Relaxed structures: Ga4AsSb3

In Ga4AsSb3, every Sb atom was replaced by P or Bi. Each began in the structure of Ga4AsSb3, and the atoms and the lattice relaxed within its symmetry.

Ga4AsBi3 (Amm2), held on the lattice of Ga4AsSb3, relaxed in PBE:
{"group": "Amm2", "cell": {"a": 4.321, "b": 8.634, "c": 12.185}, "sites": [["As", "2a", 0, 0, 0.6235], ["Bi", "2a", 0, 0, 0.1275], ["Bi", "4e", 0.5, 0.2482, 0.3746], ["Ga", "2b", 0.5, 0, 0.5133], ["Ga", "2b", 0.5, 0, 0.9997], ["Ga", "4d", 0, 0.233, 0.7434]]}
